Relaxed structures: TiHf2NbO8

Biaxial strain was applied to TiHf2NbO8 in the (100) plane. Positive strain is tensile. Indices refer to the conventional cell of the ordered crystal (Pmmm). The atoms and the rest of the lattice relaxed, so that the only stress is the imposed one.

TiHf2NbO8 (Pmmm), spin-polarized, relaxed in PBEsol (VASP):
{"group": "Pmmm", "cell": {"a": 3.111, "b": 6.712, "c": 6.743}, "sites": [["Hf", "1b", 0.5, 0, 0], ["Hf", "1e", 0, 0.5, 0], ["Nb", "1c", 0, 0, 0.5], ["O", "2m", 0, 0.1956, 0], ["O", "2n", 0, 0.3003, 0.5], ["O", "2s", 0.5, 0, 0.3058], ["O", "2t", 0.5, 0.5, 0.2033], ["Ti", "1h", 0.5, 0.5, 0.5]]}

TiHf2NbO8 (Pmmm), -2.4% biaxial strain in the (100) plane, spin-polarized, relaxed in PBEsol (VASP):
{"group": "Pmmm", "cell": {"a": 3.171, "b": 6.551, "c": 6.581}, "sites": [["Hf", "1b", 0.5, 0, 0], ["Hf", "1e", 0, 0.5, 0], ["Nb", "1c", 0, 0, 0.5], ["O", "2m", 0, 0.1938, 0], ["O", "2n", 0, 0.3024, 0.5], ["O", "2s", 0.5, 0, 0.3079], ["O", "2t", 0.5, 0.5, 0.2025], ["Ti", "1h", 0.5, 0.5, 0.5]]}

TiHf2NbO8 (Pmmm), -1.2% biaxial strain in the (100) plane, spin-polarized, relaxed in PBEsol (VASP):
{"group": "Pmmm", "cell": {"a": 3.14, "b": 6.632, "c": 6.662}, "sites": [["Hf", "1b", 0.5, 0, 0], ["Hf", "1e", 0, 0.5, 0], ["Nb", "1c", 0, 0, 0.5], ["O", "2m", 0, 0.1948, 0], ["O", "2n", 0, 0.3012, 0.5], ["O", "2s", 0.5, 0, 0.3068], ["O", "2t", 0.5, 0.5, 0.203], ["Ti", "1h", 0.5, 0.5, 0.5]]}

TiHf2NbO8 (Pmmm), +1.2% biaxial strain in the (100) plane, spin-polarized, relaxed in PBEsol (VASP):
{"group": "Pmmm", "cell": {"a": 3.084, "b": 6.793, "c": 6.824}, "sites": [["Hf", "1b", 0.5, 0, 0], ["Hf", "1e", 0, 0.5, 0], ["Nb", "1c", 0, 0, 0.5], ["O", "2m", 0, 0.1962, 0], ["O", "2n", 0, 0.2997, 0.5], ["O", "2s", 0.5, 0, 0.305], ["O", "2t", 0.5, 0.5, 0.2034], ["Ti", "1h", 0.5, 0.5, 0.5]]}

TiHf2NbO8 (Pmmm), +2.4% biaxial strain in the (100) plane, spin-polarized, relaxed in PBEsol (VASP):
{"group": "Pmmm", "cell": {"a": 3.06, "b": 6.873, "c": 6.905}, "sites": [["Hf", "1b", 0.5, 0, 0], ["Hf", "1e", 0, 0.5, 0], ["Nb", "1c", 0, 0, 0.5], ["O", "2m", 0, 0.1966, 0], ["O", "2n", 0, 0.2995, 0.5], ["O", "2s", 0.5, 0, 0.3046], ["O", "2t", 0.5, 0.5, 0.2031], ["Ti", "1h", 0.5, 0.5, 0.5]]}

TiHf2NbO8 (Pmmm), +2.4% biaxial strain in the (100) plane, other dimensions held, spin-polarized, relaxed in PBEsol (VASP):
{"group": "Pmmm", "cell": {"a": 3.111, "b": 6.873, "c": 6.905}, "sites": [["Hf", "1b", 0.5, 0, 0], ["Hf", "1e", 0, 0.5, 0], ["Nb", "1c", 0, 0, 0.5], ["O", "2m", 0, 0.1952, 0], ["O", "2n", 0, 0.2995, 0.5], ["O", "2s", 0.5, 0, 0.3062], ["O", "2t", 0.5, 0.5, 0.2017], ["Ti", "1h", 0.5, 0.5, 0.5]]}
